Relaxed structures: MgSe

In MgSe, one Se atom in 16 was replaced by P, As or I. All runs used one cell of 32 atoms, in which the atoms and the lattice relaxed.

P substituting for Se in MgSe (F-43m), 1 in 16, spin-polarized, relaxed in PBEsol (VASP):
{"group": "I-43m", "cell": {"a": 11.864}, "sites": [["Mg", "8c", 0.1227, 0.1227, 0.8773], ["Mg", "24g", 0.1249, 0.1249, 0.3745], ["P", "2a", 0, 0, 0], ["Se", "6b", 0, 0, 0.5], ["Se", "24g", 0.0003, 0.2499, 0.7501]]}

As substituting for Se in MgSe (F-43m), 1 in 16, spin-polarized, relaxed in PBEsol (VASP):
{"group": "I-43m", "cell": {"a": 11.89}, "sites": [["As", "2a", 0, 0, 0], ["Mg", "8c", 0.1264, 0.1264, 0.8736], ["Mg", "24g", 0.1244, 0.1244, 0.3745], ["Se", "6b", 0, 0, 0.5], ["Se", "24g", 0.0001, 0.2509, 0.2509]]}

I substituting for Se in MgSe (F-43m), 1 in 16, relaxed in PBEsol (VASP):
{"group": "I-43m", "cell": {"a": 11.988}, "sites": [["I", "2a", 0, 0, 0], ["Mg", "8c", 0.1436, 0.1436, 0.8564], ["Mg", "24g", 0.1238, 0.3752, 0.6248], ["Se", "6b", 0, 0, 0.5], ["Se", "24g", 0.003, 0.2521, 0.2521]]}
